Trigonal Al4Ga2Sb5As from first principles

Al4Ga2Sb5As was modelled from In2GaP3 (R3; itself made from InP by substitution) by replacing In by Al, then replacing P by Sb, then replacing 16.7% of the Sb by As in an ordered pattern.

Structure relaxed by HSE06 in our DFT code. Relaxed separately: r2SCAN (our DFT code) and the machine-learned potential MACE-MPA-0.

Computing times, on virtual CPUs of a shared AMD EPYC server
Method | k-points | One run
HSE06 (our DFT code) | 3×3×3 | 61 s on 2 CPUs
r2SCAN (our DFT code) | 4×4×4 | 57 s on 1 CPU
MACE-MPA-0 | n/a | under 1 s on 1 CPU
One run is the wall time to compute the 12-atom cell from scratch, at fixed geometry with those k-points, plus any analysis of its bands, orbitals and charges, which differs between methods. Semilocal runs correct the energies, forces and stresses of HSE06 (our DFT code) for a coarse k-mesh, and a single run's time leaves them out.

Spin-orbit coupling is left out of the properties listed below, though the crystal holds Sb.

Property | HSE06 | r2SCAN | MACE-MPA-0
Band gap (eV) | 1.30 | 1.05 | n/a
Formation energy (eV/atom) | −0.311 | −0.296 | −0.210
Volume per atom (Å³) | 28.03 | 28.05 | 28.60
Bulk modulus (GPa) | n/a | n/a | 53

In HSE06 the gap is direct. PBEsol in our DFT code disagrees on the band gap, giving 0.66 eV. LDA in the program GPAW disagrees on the band gap, giving 0.70 eV.

At 0 K, HSE06 finds no imaginary vibration at the zone centre. Its HSE06 energy of mixing from Al2GaSb3 and Al2GaAs3 in the R3 structure is +4 meV/atom.

data_Al4Ga2Sb5As
_symmetry_space_group_name_H-M 'R3'
_symmetry_Int_Tables_number 146
_cell_length_a 7.419
_cell_length_b 7.419
_cell_length_c 21.166
_cell_angle_alpha 90
_cell_angle_beta 90
_cell_angle_gamma 120
loop_
_atom_site_label
_atom_site_fract_x
_atom_site_fract_y
_atom_site_fract_z
As1 0 0 0.3754
Sb1 0.0038 0.3326 0.2086
Sb2 0 0 0.0392
Sb3 0 0 0.7105
Ga1 0 0 0.1638
Ga2 0 0 0.8359
Al1 0 0 0.4941
Al2 0.0158 0.3525 0.0018